Orthorhombic ZrTaW2Si2 from first principles

This crystal was built from HfTaW2Si2 (Fmm2; itself made from Ta2Si by substitution) by replacing Hf by Zr.

Structure relaxed by r2SCAN in a DFT program. Relaxed separately: the hybrid HSE06.

Computing times, on virtual CPUs of a shared AMD EPYC server
Method | k-points | One run
r2SCAN | 10×10×10 | 2.4 min on 1 CPU
r2SCAN+SOC | 10×10×10 | 2.5 min on 2 CPUs
HSE06 | 8×8×8 | 77 s on 6 CPUs
One run is the wall time to compute the 6-atom cell from scratch, at fixed geometry with those k-points, plus any analysis of its bands, orbitals and charges, which differs between methods.

The plasma energy is the unscreened one, from the bands' slopes on the Fermi surface, which was sampled on a fine grid of its own, and not on the k-mesh. It is not the plasmon's energy, which is shifted by transitions between bands. Among metals that have been measured, Drude fits to optical data mostly come within 10% of such values for simple and noble metals. They are up to about 40% lower for transition metals and their compounds, and lower still for strongly correlated ones. The mean over directions is a root mean square. Spin-orbit coupling can matter with Ta and W: in tests on metals with 5d elements, it lowered the plasma energy by 5% typically and 17% at most. The resistivity is only the part that phonons cause in a perfect, ordered crystal, by the Boltzmann equation with harmonic phonons and no thermal expansion. In tests, half of 74 compounds measured 1.1 to 2 times r2SCAN's value, or 1.2 to 2.1 times PBEsol's, in part from their defects. A quarter measured more, carbides often several times as much, and a few about a third less than was computed. Spin-orbit coupling is left out, and can matter with Ta or W: in tests with Ta, W, Re, Ir and Pt, leaving it out put the resistivity 4 to 36% low. With a mean free path under about 3 nm a real metal's resistivity begins to saturate. That is left out, and may be why PBEsol puts titanium's and vanadium's about 25% high. Vanadium's is 60% high in r2SCAN, which makes its coupling too strong. The mean over directions is the inverse of the mean conductivity, and is near a polycrystal's value. HSE06 tends to make a metal's bands too wide and its moments too large, so a GGA is often nearer to measurement.

The crystal is orthorhombic (Fmm2). Its primitive cell in POSCAR format:
ZrTaW2Si2
1.0
0 4.3851 4.2478
2.5408 0 4.2478
2.5408 4.3851 0
Si Zr Ta W
2 1 1 2
Direct
0.2529 0.2529 0.2471
0.7529 0.7529 0.7471
0.1589 0.1589 0.8411
0.8313 0.8313 0.1687
0.6628 0.3412 0.6588
0.3412 0.6628 0.3372

Formation energy (eV/atom): r2SCAN gives −0.370, HSE06 gives −0.386
Volume per atom (Å³): r2SCAN gives 15.78, HSE06 gives 15.70
Resistivity from phonons at 300 K (mean over directions), in μΩ cm: r2SCAN gives 54.5
Drude plasma energy (mean over directions), in eV: r2SCAN gives 4.18

It has no band gap in r2SCAN, and the states at the Fermi level are mainly W d and Ta d. It has none in HSE06 either.

At 0 K, r2SCAN finds no imaginary vibration in a supercell of 162 atoms.